Relaxed structures: HfCrN

In HfCrN, one Cr atom in 8 was replaced by Mn, Fe or Ni. All runs used one cell of 24 atoms, in which the atoms and the lattice relaxed.

Mn substituting for Cr in HfCrN (P4/nmm), 1 in 8, spin-polarized, relaxed in r2SCAN (doubtful):
{"group": "I4mm", "cell": {"a": 6.27, "c": 14.927}, "sites": [["Cr", "2a", 0, 0, 0.5402], ["Cr", "4b", 0, 0.5, 0.0396], ["Cr", "8c", 0.2478, 0.2478, 0.4594], ["Hf", "2a", 0, 0, 0.3324], ["Hf", "2a", 0, 0, 0.8335], ["Hf", "4b", 0, 0.5, 0.3326], ["Hf", "8c", 0.2499, 0.2499, 0.6679], ["Mn", "2a", 0, 0, 0.041], ["N", "2a", 0, 0, 0.1806], ["N", "2a", 0, 0, 0.6809], ["N", "4b", 0, 0.5, 0.1802], ["N", "8c", 0.25, 0.25, 0.3193]]}

Mn substituting for Cr in HfCrN (P4/nmm), 1 in 8, spin-polarized, relaxed in PBEsol:
{"group": "I4mm", "cell": {"a": 6.181, "c": 14.566}, "sites": [["Cr", "2a", 0, 0, 0.5372], ["Cr", "4b", 0, 0.5, 0.0378], ["Cr", "8c", 0.25, 0.25, 0.9619], ["Hf", "2a", 0, 0, 0.3338], ["Hf", "2a", 0, 0, 0.8353], ["Hf", "4b", 0, 0.5, 0.3338], ["Hf", "8c", 0.2496, 0.2496, 0.1658], ["Mn", "2a", 0, 0, 0.0406], ["N", "2a", 0, 0, 0.1789], ["N", "2a", 0, 0, 0.6775], ["N", "4b", 0, 0.5, 0.1778], ["N", "8c", 0.2499, 0.2499, 0.8218]]}

Fe substituting for Cr in HfCrN (P4/nmm), 1 in 8, spin-polarized, relaxed in r2SCAN (doubtful):
{"group": "I4mm", "cell": {"a": 6.281, "c": 14.824}, "sites": [["Cr", "2a", 0, 0, 0.5402], ["Cr", "4b", 0, 0.5, 0.0382], ["Cr", "8c", 0.2448, 0.2448, 0.4604], ["Fe", "2a", 0, 0, 0.0386], ["Hf", "2a", 0, 0, 0.3328], ["Hf", "2a", 0, 0, 0.8371], ["Hf", "4b", 0, 0.5, 0.3327], ["Hf", "8c", 0.249, 0.249, 0.1681], ["N", "2a", 0, 0, 0.181], ["N", "2a", 0, 0, 0.6794], ["N", "4b", 0, 0.5, 0.1788], ["N", "8c", 0.2488, 0.2488, 0.8194]]}

Fe substituting for Cr in HfCrN (P4/nmm), 1 in 8, spin-polarized, relaxed in PBEsol:
{"group": "I4mm", "cell": {"a": 6.182, "c": 14.552}, "sites": [["Cr", "2a", 0, 0, 0.5367], ["Cr", "4b", 0, 0.5, 0.0373], ["Cr", "8c", 0.2475, 0.2475, 0.4615], ["Fe", "2a", 0, 0, 0.043], ["Hf", "2a", 0, 0, 0.3336], ["Hf", "2a", 0, 0, 0.8369], ["Hf", "4b", 0, 0.5, 0.3336], ["Hf", "8c", 0.2494, 0.2494, 0.1661], ["N", "2a", 0, 0, 0.1794], ["N", "2a", 0, 0, 0.6773], ["N", "4b", 0, 0.5, 0.1773], ["N", "8c", 0.2496, 0.2496, 0.8216]]}

Ni substituting for Cr in HfCrN (P4/nmm), 1 in 8, spin-polarized, relaxed in r2SCAN (doubtful):
{"group": "I4mm", "cell": {"a": 6.277, "c": 14.881}, "sites": [["Cr", "2a", 0, 0, 0.54], ["Cr", "4b", 0, 0.5, 0.0382], ["Cr", "8c", 0.2465, 0.2465, 0.4597], ["Hf", "2a", 0, 0, 0.3329], ["Hf", "2a", 0, 0, 0.8355], ["Hf", "4b", 0, 0.5, 0.3322], ["Hf", "8c", 0.2494, 0.2494, 0.1687], ["N", "2a", 0, 0, 0.1813], ["N", "2a", 0, 0, 0.6795], ["N", "4b", 0, 0.5, 0.1784], ["N", "8c", 0.2492, 0.2492, 0.8185], ["Ni", "2a", 0, 0, 0.0456]]}

Ni substituting for Cr in HfCrN (P4/nmm), 1 in 8, spin-polarized, relaxed in PBEsol (doubtful):
{"group": "I4mm", "cell": {"a": 6.203, "c": 14.53}, "sites": [["Cr", "2a", 0, 0, 0.5362], ["Cr", "4b", 0, 0.5, 0.0359], ["Cr", "8c", 0.2402, 0.2402, 0.4618], ["Hf", "2a", 0, 0, 0.3331], ["Hf", "2a", 0, 0, 0.8392], ["Hf", "4b", 0, 0.5, 0.3326], ["Hf", "8c", 0.2488, 0.2488, 0.1669], ["N", "2a", 0, 0, 0.1808], ["N", "2a", 0, 0, 0.677], ["N", "4b", 0, 0.5, 0.1761], ["N", "8c", 0.249, 0.249, 0.8214], ["Ni", "2a", 0, 0, 0.0442]]}
